CaGaTaO5 (C2/c)

CaGaTaO5 was modelled from CaAlTaO5 (C2/c) by replacing Al by Ga.

How was it computed?
r2SCAN: meta-GGA DFT (our DFT code), gave the structure
HSE06: hybrid DFT (our DFT code), at the r2SCAN geometry
PBEsol: plane-wave DFT (our DFT code), relaxed for itself

Computing times, on virtual CPUs of a shared AMD EPYC server
Method | k-points | One run
r2SCAN (our DFT code) | 5×5×4 | 93 s on 1 CPU
PBEsol (our DFT code) | 5×5×4 | 56 s on 1 CPU
r2SCAN+D3(BJ) (our DFT code) | 5×5×4 | 57 s on 1 CPU
HSE06 (our DFT code) | 3×3×2 | 62 s on 1 CPU
DD-PBE0 (our DFT code) | 3×3×2 | 67 s on 1 CPU
HSE06+BSE (VASP) | 5×5×3 | not given
One run is the wall time to compute the 16-atom cell from scratch, at fixed geometry with those k-points, plus any analysis of its bands, orbitals and charges, which differs between methods. One run of DD-PBE0 (our DFT code) leaves out the run for its permittivity. The time of a method with +BSE in its name includes its semilocal bands and screening, but not the run whose gap it borrows.

A static permittivity above about 25 can be sensitive to the pseudopotential for Ta. Programs then differ by 10 to 40%, and two that agree can share an error.

Where are the atoms?
The crystal is monoclinic (C2/c). Its primitive cell in POSCAR format:
CaGaTaO5
1.0
3.3784 -4.5339 0.0036
3.3784 4.5339 0.0036
-3.0446 0 6.7645
O Ga Ca Ta
10 2 2 2
Direct
0.9285 0.0715 0.75
0.0715 0.9285 0.25
0.9036 0.3078 0.1055
0.0964 0.6922 0.8945
0.6922 0.0964 0.3945
0.3078 0.9036 0.6055
0.7468 0.64 0.419
0.2532 0.36 0.581
0.36 0.2532 0.081
0.64 0.7468 0.919
0.3161 0.6839 0.75
0.6839 0.3161 0.25
0.6698 0.3302 0.75
0.3302 0.6698 0.25
0 0 0.5
0 0 0

What is known of its stability?
At 0 K, r2SCAN finds no imaginary vibration at the zone centre, though PBEsol finds it unstable against strain.

What does the calculation predict?
Property | Method and value
Band gap (eV) | r2SCAN gives 4.22, HSE06 gives 5.31, PBEsol gives 3.65
Formation energy (eV/atom) | r2SCAN gives −2.933, PBEsol gives −2.738
Volume per atom (Å³) | r2SCAN gives 12.96, PBEsol gives 12.91
Mean static permittivity | r2SCAN gives 30.4, PBEsol gives 33.8
Harmonic-mean electron mass (m_e) | r2SCAN gives 0.794, PBEsol gives 0.718

In r2SCAN the gap is nearly direct; the valence edge is mainly O p; the conduction edge is mainly Ta d. Excitons were added by the Bethe-Salpeter equation (HSE06+BSE, in VASP), on PBEsol bands moved rigidly to the gap of HSE06. In tests, such excitons' binding energies lay up to 35% above those of published calculations. The ions are held still. In a polar crystal their screening weakens the real binding, at times severalfold if it is well under 1 eV. The equation's k-mesh and limited bands can put its refractive index 5% off, or 10% near the absorption edge. HSE06's gap is often 1 to 3 eV too narrow in a wide-gap crystal, and about 1 eV in a thin film, which puts the excitons too low by as much, and an index up to 15% too high. In HSE06+BSE, the lowest direct exciton's binding energy is 0.66 eV and the mean refractive index at 589 nm is 2.09. The binding energy counts from the smallest direct gap, and that exciton is dark or weak.